Relaxed structures: La2Mn2O3Se2

In La2Mn2O3Se2, the spins of the Mn atoms were started parallel, alternating in sign from one plane of Mn to the next, or absent. Indices refer to the conventional cell of the ordered crystal (I4/mmm). The atoms, the lattice and the sizes of the moments relaxed in each state.

La2Mn2O3Se2 (I4/mmm), spins ferromagnetic, relaxed in PBE (VASP):
{"group": "I4/mmm", "cell": {"a": 4.148, "c": 19.071}, "sites": [["La", "4e", 0, 0, 0.3129], ["Mn", "4c", 0, 0.5, 0], ["O", "2b", 0, 0, 0.5], ["O", "4d", 0, 0.5, 0.25], ["Se", "4e", 0, 0, 0.0985]]}

La2Mn2O3Se2 (I4/mmm), spins alternating (101) planes, relaxed in PBE (VASP):
{"group": "I4/mmm", "cell": {"a": 4.102, "c": 19.295}, "sites": [["La", "4e", 0, 0, 0.3133], ["Mn", "4c", 0, 0.5, 0], ["O", "2b", 0, 0, 0.5], ["O", "4d", 0, 0.5, 0.25], ["Se", "4e", 0, 0, 0.0985]]}

La2Mn2O3Se2 (I4/mmm), no spin, relaxed in PBE (VASP):
{"group": "I4/mmm", "cell": {"a": 3.983, "c": 18.041}, "sites": [["La", "4e", 0, 0, 0.3208], ["Mn", "4c", 0, 0.5, 0], ["O", "2b", 0, 0, 0.5], ["O", "4d", 0, 0.5, 0.25], ["Se", "4e", 0, 0, 0.0873]]}
